Computed properties of Mg2Ti3SnO10 (Cm)

This crystal was modelled from MgTi2O5 (Cmcm) by replacing 25% of the Ti by Sn in an ordered pattern.

Method
The geometry is from LDA (Quantum ESPRESSO, 60 Ry cutoff) under symmetry constraints. Single-point runs followed with r2SCAN (VASP). Values from the machine-learned potential SevenNet-l3i5 follow a separate relaxation.

Computing times, on virtual CPUs of a shared server
Method | k-points | One run
LDA (Quantum ESPRESSO) | 7×7×3 | 4.3 min on 12 CPUs
r2SCAN (VASP) | 7×7×3 | not given
SevenNet-l3i5 | n/a | 1.5 s on 1 CPU
One run is the wall time to compute the 16-atom cell from scratch, at fixed geometry with those k-points, plus any analysis of its bands, orbitals and charges, which differs between methods.

Properties
Method | Band gap (eV) | Formation energy (eV/atom) | Volume per atom (Å³) | Bulk modulus (GPa)
LDA | 2.94 | −3.063 | 11.45 | n/a
SevenNet-l3i5 | n/a | −2.701 | 12.15 | 150
r2SCAN | 3.39 | n/a | n/a | n/a

In LDA the gap is nearly direct; the valence edge is mainly O p; the conduction edge is mainly Ti d.

Stability
At 0 K, SevenNet-l3i5 finds no imaginary vibration in a supercell of 64 atoms. Its LDA energy of mixing from MgTi2O5 and MgSn2O5 in the Cmcm structure is +22 meV/atom.

Structure
The crystal is monoclinic (Cm). Its primitive cell in fractional coordinates:
a, b, c = 5.245, 5.245, 9.975 Å; α, β, γ = 90.86°, 89.14°, 138.12°
O 0.6941 0.3059 0.0611
O 0.3103 0.6897 0.931
O 0.3144 0.6856 0.5612
O 0.6896 0.3104 0.4428
O 0.9377 0.0623 0.1096
O 0.0421 0.9579 0.8808
O 0.2217 0.7783 0.2577
O 0.782 0.218 0.7461
O 0.9587 0.0413 0.3886
O 0.0453 0.9547 0.6141
Mg 0.8083 0.1917 0.2573
Mg 0.1956 0.8044 0.7474
Sn 0.1329 0.8671 0.0697
Ti 0.8645 0.1355 0.9274
Ti 0.1355 0.8645 0.439
Ti 0.8674 0.1326 0.5661